Relaxed structures: MnZrO3

In MnZrO3, every Mn atom was replaced by Fe, Co or Zn. Each began in the structure of MnZrO3, and the atoms and the lattice relaxed within its symmetry.

CoZrO3 (R3c), held on the lattice of MnZrO3, spin-polarized, relaxed in PBE (GPAW) (doubtful):
{"group": "R3c", "cell": {"a": 5.404, "c": 14.566}, "sites": [["Co", "6a", 0, 0, 0.359], ["O", "18b", 0.0099, 0.3099, 0.2479], ["Zr", "6a", 0, 0, 0.1474]]}
